Relaxed structures: Zr2CSn

In Zr2CSn, every Sn atom was replaced by Al, In or Tl. Each began in the structure of Zr2CSn, and the atoms and the lattice relaxed within its symmetry.

Zr2CSn (P63/mmc), relaxed in revPBE (VASP):
{"group": "P6_3/mmc", "cell": {"a": 3.39, "c": 14.797}, "sites": [["C", "2a", 0, 0, 0], ["Sn", "2d", "1/3", "2/3", 0.75], ["Zr", "4f", "1/3", "2/3", 0.0845]]}

Zr2CSn (P63/mmc), relaxed in PW91 (SIESTA):
{"group": "P6_3/mmc", "cell": {"a": 3.383, "c": 14.759}, "sites": [["C", "2a", 0, 0, 0], ["Sn", "2d", "1/3", "2/3", 0.75], ["Zr", "4f", "1/3", "2/3", 0.0846]]}

Zr2CAl (P63/mmc), relaxed in revPBE (VASP):
{"group": "P6_3/mmc", "cell": {"a": 3.334, "c": 14.677}, "sites": [["Al", "2d", "1/3", "2/3", 0.75], ["C", "2a", 0, 0, 0], ["Zr", "4f", "1/3", "2/3", 0.0863]]}

Zr2CAl (P63/mmc), relaxed in PW91 (SIESTA):
{"group": "P6_3/mmc", "cell": {"a": 3.326, "c": 14.624}, "sites": [["Al", "2d", "1/3", "2/3", 0.75], ["C", "2a", 0, 0, 0], ["Zr", "4f", "1/3", "2/3", 0.0866]]}

Zr2CIn (P63/mmc), relaxed in revPBE (VASP):
{"group": "P6_3/mmc", "cell": {"a": 3.381, "c": 15.193}, "sites": [["C", "2a", 0, 0, 0], ["In", "2d", "1/3", "2/3", 0.75], ["Zr", "4f", "1/3", "2/3", 0.0815]]}

Zr2CIn (P63/mmc), relaxed in PW91 (SIESTA):
{"group": "P6_3/mmc", "cell": {"a": 3.369, "c": 15.119}, "sites": [["C", "2a", 0, 0, 0], ["In", "2d", "1/3", "2/3", 0.75], ["Zr", "4f", "1/3", "2/3", 0.0819]]}

Zr2CTl (P63/mmc), relaxed in PBEsol (our DFT code):
{"group": "P6_3/mmc", "cell": {"a": 3.345, "c": 14.906}, "sites": [["C", "2a", 0, 0, 0], ["Tl", "2d", "1/3", "2/3", 0.75], ["Zr", "4f", "1/3", "2/3", 0.082]]}

Zr2CTl (P63/mmc), relaxed in revPBE (VASP):
{"group": "P6_3/mmc", "cell": {"a": 3.399, "c": 15.203}, "sites": [["C", "2a", 0, 0, 0], ["Tl", "2d", "1/3", "2/3", 0.75], ["Zr", "4f", "1/3", "2/3", 0.0808]]}

Zr2CTl (P63/mmc), relaxed in PW91 (SIESTA):
{"group": "P6_3/mmc", "cell": {"a": 3.387, "c": 15.141}, "sites": [["C", "2a", 0, 0, 0], ["Tl", "2d", "1/3", "2/3", 0.75], ["Zr", "4f", "1/3", "2/3", 0.0812]]}

Zr2CTl (P63/mmc), held on the lattice of Zr2CSn, relaxed in PBEsol (our DFT code):
{"group": "P6_3/mmc", "cell": {"a": 3.338, "c": 14.58}, "sites": [["C", "2a", 0, 0, 0], ["Tl", "2d", "1/3", "2/3", 0.75], ["Zr", "4f", "1/3", "2/3", 0.0831]]}

Zr2CTl (P63/mmc), held on the lattice of Zr2CSn, relaxed in revPBE (VASP):
{"group": "P6_3/mmc", "cell": {"a": 3.39, "c": 14.797}, "sites": [["C", "2a", 0, 0, 0], ["Tl", "2d", "1/3", "2/3", 0.75], ["Zr", "4f", "1/3", "2/3", 0.0823]]}

Zr2CTl (P63/mmc), held on the lattice of Zr2CSn, relaxed in r2SCAN (our DFT code):
{"group": "P6_3/mmc", "cell": {"a": 3.377, "c": 14.641}, "sites": [["C", "2a", 0, 0, 0], ["Tl", "2d", "1/3", "2/3", 0.75], ["Zr", "4f", "1/3", "2/3", 0.0831]]}

Zr2CTl (P63/mmc), held on the lattice of Zr2CSn, relaxed in PW91 (SIESTA):
{"group": "P6_3/mmc", "cell": {"a": 3.382, "c": 14.761}, "sites": [["C", "2a", 0, 0, 0], ["Tl", "2d", "1/3", "2/3", 0.75], ["Zr", "4f", "1/3", "2/3", 0.0825]]}
